Crystal record: TaNbPt4Al6 (I4/mmm)

This crystal was derived from NbRh2Al3 (P4/mmm) by replacing 50% of the Nb by Ta in an ordered pattern, then replacing Rh by Pt.

How was it computed?
r2SCAN: meta-GGA DFT (our DFT code), gave the structure
HSE06: hybrid DFT (our DFT code), relaxed for itself
PBEsol: plane-wave DFT (our DFT code), relaxed for itself
PET-OMat-S: machine-learned potential, relaxed for itself

Computing times, on virtual CPUs of a shared AMD EPYC server
Method | k-points | One run
r2SCAN (our DFT code) | 8×8×8 | 98 s on 1 CPU
r2SCAN (VASP) | 8×8×8 | not given
PBEsol (our DFT code) | 8×8×8 | 63 s on 1 CPU
r2SCAN+rVV10 (our DFT code) | 8×8×8 | 48 s on 1 CPU
HSE06 (our DFT code) | 8×8×8 | 36 s on 16 CPUs
HISS (our DFT code) | 8×8×8 | 69 s on 16 CPUs
PET-OMat-S | n/a | under 1 s on 1 CPU
One run is the wall time to compute the 12-atom cell from scratch, at fixed geometry with those k-points, plus any analysis of its bands, orbitals and charges, which differs between methods.

HSE06 tends to make a metal's bands too wide and its moments too large, so a GGA is often nearer to measurement. The density of states is a broadened average over interpolated bands, and can be 20% or more from the value at the Fermi level itself.

What does the calculation predict?
Property | r2SCAN | HSE06 | PBEsol | PET-OMat-S
Formation energy (eV/atom) | −0.784 | −0.866 | −0.728 | −0.723
Volume per atom (Å³) | 15.25 | 15.21 | 15.08 | 15.66
Bulk modulus (GPa) | n/a | n/a | 168 | 135
Density of states within 0.4 eV of E_F (states/eV per atom) | 0.32 | 0.28 | 0.35 | n/a
Shear modulus (GPa) | n/a | n/a | 56 | 48
Debye temperature from elasticity (K) | n/a | n/a | 303 | 283
Highest phonon at Γ (cm⁻¹) | 345 | n/a | 344 | 330

It has no band gap in r2SCAN. It has none in HSE06 or HISS either.

What is known of its stability?
At 0 K, r2SCAN finds no imaginary vibration at the zone centre.

Where are the atoms?
The crystal is tetragonal, I4/mmm (No. 139), with a = 4.043 Å, c = 22.391 Å. Its sites are Al 4d (0, 1/2, 1/4), 8g (0, 1/2, 0.0919); Ta 2a (0, 0, 0); Nb 2b (0, 0, 1/2); Pt 4e (0, 0, 0.1798), 4e (0, 0, 0.3393).